Relaxed structures: Mo4GaSe8

Biaxial strain was applied to Mo4GaSe8 in the (001) plane. Positive strain is tensile. The atoms and the rest of the lattice relaxed, so that the only stress is the imposed one.

Mo4GaSe8 (F-43m), -1.6% biaxial strain in the (001) plane, spin-polarized, relaxed in PBEsol (GPAW):
{"group": "I-4m2", "cell": {"a": 7.044, "c": 10.264}, "sites": [["Ga", "2d", 0, 0.5, 0.75], ["Mo", "8i", 0, 0.298, 0.3498], ["Se", "8i", 0, 0.2212, 0.1163], ["Se", "8i", 0, 0.2273, 0.6092]]}

Mo4GaSe8 (F-43m), -0.8% biaxial strain in the (001) plane, spin-polarized, relaxed in PBEsol (GPAW):
{"group": "I-4m2", "cell": {"a": 7.101, "c": 10.196}, "sites": [["Ga", "2d", 0, 0.5, 0.75], ["Mo", "8i", 0, 0.2987, 0.3502], ["Se", "8i", 0, 0.2238, 0.1149], ["Se", "8i", 0, 0.2257, 0.6106]]}

Mo4GaSe8 (F-43m), +0.8% biaxial strain in the (001) plane, spin-polarized, relaxed in PBEsol (GPAW):
{"group": "I-4m2", "cell": {"a": 7.216, "c": 10.049}, "sites": [["Ga", "2d", 0, 0.5, 0.75], ["Mo", "8i", 0, 0.2996, 0.3504], ["Se", "8i", 0, 0.2226, 0.6135], ["Se", "8i", 0, 0.2295, 0.1113]]}

Mo4GaSe8 (F-43m), +1.6% biaxial strain in the (001) plane, spin-polarized, relaxed in PBEsol (GPAW):
{"group": "I-4m2", "cell": {"a": 7.273, "c": 9.968}, "sites": [["Ga", "2d", 0, 0.5, 0.75], ["Mo", "8i", 0, 0.2996, 0.3501], ["Se", "8i", 0, 0.2211, 0.6151], ["Se", "8i", 0, 0.233, 0.1088]]}

Mo4GaSe8 (F-43m), +1.6% biaxial strain in the (001) plane, other dimensions held, spin-polarized, relaxed in PBEsol (GPAW):
{"group": "I-4m2", "cell": {"a": 7.273, "c": 10.124}, "sites": [["Ga", "2d", 0, 0.5, 0.75], ["Mo", "8i", 0, 0.3001, 0.3501], ["Se", "8i", 0, 0.2225, 0.6134], ["Se", "8i", 0, 0.2317, 0.1122]]}
